Relaxed structures: Li2ZnSi3

Films of Li2ZnSi3 with (11-20) faces were cut to different thicknesses. Each has the bulk's composition, and bare surfaces. Indices refer to the conventional cell of the ordered crystal (P3m1). The in-plane lattice was held at the bulk's, and all atoms relaxed.

The (11-20) surface of Li2ZnSi3 (P3m1), 4.1 Å film, relaxed in PBE (GPAW):
12
Lattice="6.5717 0.0001 0 0.0001 7.0534 0 0 0 15.0361" pbc="T T F"
Li 5.038 5.95 6.15
Li 1.803 5.833 6.277
Si 2.754 1.213 6.352
Si 6.034 3.469 6.636
Si 0.471 1.316 6.799
Zn 3.616 3.38 6.844
Si 0.471 4.843 8.237
Zn 3.616 6.907 8.192
Si 6.035 6.996 8.4
Si 2.754 4.739 8.684
Li 1.803 2.306 8.76
Li 5.038 2.423 8.886

The (11-20) surface of Li2ZnSi3 (P3m1), 6.1 Å film, relaxed in PBE (GPAW):
18
Lattice="6.5717 0.0001 0 0.0001 7.0534 0 0 0 17.0721" pbc="T T F"
Li 1.458 5.779 6.304
Si 2.804 1.108 6.358
Si 6.247 3.587 6.393
Li 4.693 6.034 6.403
Zn 3.769 3.343 6.64
Si 0.501 1.321 6.706
Zn 3.557 0.106 8.536
Li 2.025 2.321 8.536
Li 5.255 2.363 8.536
Si 0.365 4.613 8.536
Si 2.842 4.751 8.536
Si 6.158 6.982 8.536
Si 0.501 1.321 10.367
Zn 3.769 3.343 10.433
Si 2.804 1.108 10.714
Si 6.247 3.587 10.679
Li 4.693 6.034 10.67
Li 1.458 5.779 10.768

The (11-20) surface of Li2ZnSi3 (P3m1), 8.1 Å film, relaxed in PBE (GPAW):
24
Lattice="6.5717 0.0001 0 0.0001 7.0534 0 0 0 19.1082" pbc="T T F"
Li 1.488 5.745 6.292
Li 4.733 6.069 6.335
Si 2.824 1.138 6.36
Si 6.188 3.563 6.533
Si 0.514 1.333 6.64
Zn 3.765 3.32 6.6
Si 2.902 4.709 8.446
Si 6.2 0.002 8.462
Zn 3.575 0.05 8.483
Li 1.911 2.329 8.587
Si 0.436 4.668 8.553
Li 4.894 2.343 8.72
Li 4.894 5.869 10.388
Li 1.911 5.856 10.521
Si 0.436 1.141 10.555
Si 6.2 3.528 10.646
Zn 3.575 3.577 10.625
Si 2.902 1.182 10.662
Si 0.514 4.859 12.468
Zn 3.765 6.847 12.508
Si 6.188 0.036 12.575
Si 2.824 4.664 12.749
Li 1.488 2.218 12.817
Li 4.733 2.543 12.773
